Sc4PtCo2Ga (R-3m)

This crystal was derived from Sc4PtCu2Ga (R-3m) by replacing Cu by Co.

How was it computed?
We optimised the atoms and lattice with plane-wave r2SCAN in our DFT code, keeping the symmetry. For comparison we relaxed it with the hybrid HSE06 (our DFT code) and PBEsol (our DFT code).

Computing times, on virtual CPUs of a shared AMD EPYC server
Method | k-points | One run
r2SCAN (our DFT code) | 9×9×9 | 98 s on 2 CPUs
PBEsol (our DFT code) | 9×9×9 | 85 s on 1 CPU
r2SCAN+rVV10 (our DFT code) | 9×9×9 | 2.1 min on 1 CPU
TM (VASP) | 9×9×9 | not given
HSE06 (our DFT code) | 7×7×7 | 1.8 min on 12 CPUs
HSE12s (our DFT code) | 7×7×7 | 2 min on 12 CPUs
PBEsol+DMFT (w2dynamics) | 8×8×8 | not given
One run is the wall time to compute the 8-atom cell from scratch, at fixed geometry with those k-points, plus any analysis of its bands, orbitals and charges, which differs between methods. DMFT's k-points and times are for primitive cells, which can have fewer atoms, and one run covers its bands and all the iterations of its loop.

r2SCAN tends to overstate a metal's moments. HSE06 tends to make a metal's bands too wide and its moments too large, so a GGA is often nearer to measurement. The density of states is a broadened average over interpolated bands, and can be 20% or more from the value at the Fermi level itself. The spins were started parallel, and another order may lie lower.

What does the calculation predict?
Formation energy (eV/atom): r2SCAN gives −0.714, HSE06 gives −0.857, PBEsol gives −0.636
Spin moment per atom (μB): r2SCAN gives 0.20, HSE06 gives 0.26, PBEsol gives 0.16
Volume per atom (Å³): r2SCAN gives 17.05, HSE06 gives 17.50, PBEsol gives 16.28
Bulk modulus (GPa): r2SCAN gives 108, PBEsol gives 119
Density of states at E_F (states/eV per atom): r2SCAN gives 0.38, HSE06 gives 0.39, PBEsol gives 0.51

It has no band gap in r2SCAN. It has none in HSE06 or HSE12s either. LDA in the program VASP disagrees on the density of states at E_F, giving 0.72 states/eV per atom. Dynamical mean-field theory (PBEsol+DMFT in w2dynamics; U = 7.3 eV and J = 0.88 eV on Co d) describes the paramagnet at 600 K. Such results depend on U and J. The paramagnet is a metal whose quasiparticles are damped, so its mass enhancement is rough. It has a mass enhancement of 2.0 and no large unscreened d moment.

What is known of its stability?
At 0 K, PBEsol finds no imaginary vibration at the zone centre.

Where are the atoms?
The crystal is trigonal (R-3m). Its primitive cell in POSCAR format:
Sc4PtCo2Ga
1.0
2.2902 3.9668 0
-2.2902 3.9668 0
0 -2.6445 7.5074
Sc Co Ga Pt
4 2 1 1
Direct
0.1237 0.1237 0.3712
0.8763 0.8763 0.6288
0.3742 0.3742 0.1227
0.6258 0.6258 0.8773
0.2484 0.2484 0.7451
0.7516 0.7516 0.2549
0.5 0.5 0.5
0 0 0